Relaxed structures: Hf4TiN5

One point defect at a time was put into Hf4TiN5: N vacancy (next to 6 Hf); Hf vacancy (site 2 of 2). The perfect cell has 30 atoms. Its lattice was held, and the atoms relaxed.

A neutral N vacancy (next to 6 Hf) in Hf4TiN5 (C2/m), 30-atom cell, relaxed in PBEsol (VASP):
{"group": "C2/m", "cell": {"a": 10.431, "b": 9.429, "c": 7.697, "beta": 119.46}, "sites": [["Hf", "4i", 0.0988, 0.5, 0.8958], ["Hf", "4i", 0.2059, 0, 0.3087], ["Hf", "8j", 0.1001, 0.1696, 0.892], ["Hf", "8j", 0.2038, 0.3336, 0.3032], ["N", "4g", 0, 0.333, 0], ["N", "4i", 0.0969, 0.5, 0.4024], ["N", "4i", 0.1996, 0, 0.7976], ["N", "8j", 0.0988, 0.1672, 0.4011], ["N", "8j", 0.1983, 0.3335, 0.7959], ["Ti", "2c", 0, 0, 0.5], ["Ti", "4h", 0, 0.3289, 0.5]]}

A neutral Hf vacancy (site 2 of 2) in Hf4TiN5 (C2/m), 30-atom cell, relaxed in PBEsol (VASP):
29
Lattice="-5.2155 -4.7144 -0.0028 -5.2155 4.7144 -0.0028 3.7895 0 -6.699" pbc="T T T"
N -1.423 -1.567 -6.699
N -1.423 1.567 -6.699
N -6.635 0 -6.601
Hf -2.879 0 -6.07
Hf -2.853 -3.167 -6.021
Hf -2.853 3.167 -6.021
N -4.276 -1.573 -5.349
N 0.935 0 -5.343
N -4.276 1.573 -5.349
Hf -0.465 -1.528 -4.599
Hf -5.622 0 -4.618
Hf -0.465 1.528 -4.599
N -1.926 0 -4.079
N -1.917 -3.143 -4.027
N -1.917 3.143 -4.027
Ti -3.235 -1.463 -3.33
Ti 1.859 0 -3.296
Ti -3.235 1.463 -3.33
N -4.662 -3.08 -2.727
N -4.725 0 -2.665
N -4.662 3.08 -2.727
Hf -6.203 -1.642 -2.044
Hf -6.203 1.642 -2.044
N -7.591 0 -1.38
N -2.416 -1.625 -1.324
N -2.416 1.625 -1.324
Hf -3.881 -3.202 -0.753
Hf -3.722 0 -0.777
Hf -3.881 3.202 -0.753
